Relaxed structures: Ga4C3

In Ga4C3, every Ga atom was replaced by Al, Si or In. Each began in the structure of Ga4C3, and the atoms and the lattice relaxed within its symmetry.

Si4C3 (R-3m), unstable to distortion according to a learned potential, relaxed in PBEsol (VASP):
{"group": "R-3m", "cell": {"a": 2.984, "c": 29.676}, "sites": [["C", "3b", 0, 0, 0.5], ["C", "6c", 0, 0, 0.2672], ["Si", "6c", 0, 0, 0.2056], ["Si", "6c", 0, 0, 0.3736]]}

Al4C3 (R-3m), held on the lattice of Ga4C3, relaxed in PBEsol (VASP):
{"group": "R-3m", "cell": {"a": 3.366, "c": 26.217}, "sites": [["Al", "6c", 0, 0, 0.1295], ["Al", "6c", 0, 0, 0.2934], ["C", "3a", 0, 0, 0], ["C", "6c", 0, 0, 0.2175]]}
